SrCu3Ag2 (P6/mmm)

This crystal was modelled from SrAu3Ag2 (P6/mmm) by replacing Au by Cu.

Structure relaxed by r2SCAN in our DFT code. Relaxed separately: PBEsol (our DFT code).

Computing times, on virtual CPUs of a shared AMD EPYC server
Method | k-points | One run
r2SCAN (our DFT code) | 8×8×9 | 36 s on 1 CPU
PBEsol (our DFT code) | 8×8×9 | 27 s on 1 CPU
MS2 (VASP) | 8×8×9 | not given
OFR2 (VASP) | 8×8×9 | not given
HSE06 (our DFT code) | 7×7×7 | 36 s on 6 CPUs
One run is the wall time to compute the 6-atom cell from scratch, at fixed geometry with those k-points, plus any analysis of its bands, orbitals and charges, which differs between methods.

The plasma energy is the unscreened one, from the bands' slopes on the Fermi surface, which was sampled on a fine grid of its own, and not on the k-mesh. It is not the plasmon's energy, which is shifted by transitions between bands. Among metals that have been measured, Drude fits to optical data mostly come within 10% of such values for simple and noble metals. They are up to about 40% lower for transition metals and their compounds, and lower still for strongly correlated ones. The mean over directions is a root mean square, and can be far from the value in any one direction: here the values in the basal plane and along c differ by a factor of up to 1.6. The resistivity is only the part that phonons cause in a perfect, ordered crystal, by the Boltzmann equation with harmonic phonons and no thermal expansion. In tests, half of 74 compounds measured 1.1 to 2 times r2SCAN's value, or 1.2 to 2.1 times PBEsol's, in part from their defects. A quarter measured more, carbides often several times as much, and a few about a third less than was computed. The mean over directions is the inverse of the mean conductivity, and is near a polycrystal's value.

The crystal is hexagonal (P6/mmm). Its primitive cell in fractional coordinates:
a, b, c = 5.419, 5.419, 4.263 Å; α, β, γ = 90°, 90°, 120°
Sr 0 0 0
Ag 0.3333 0.6667 0
Ag 0.6667 0.3333 0
Cu 0.5 0 0.5
Cu 0.5 0.5 0.5
Cu 0 0.5 0.5

Property | r2SCAN | PBEsol
Formation energy (eV/atom) | −0.043 | −0.047
Volume per atom (Å³) | 18.07 | 17.56
Resistivity from phonons at 300 K (mean over directions), in μΩ cm | 10.4 | 9.6
Drude plasma energy (mean over directions), in eV | 5.81 | 5.74

It has no band gap in r2SCAN. It has none in HSE06 either.

At 0 K, r2SCAN finds no imaginary vibration in a supercell of 72 atoms.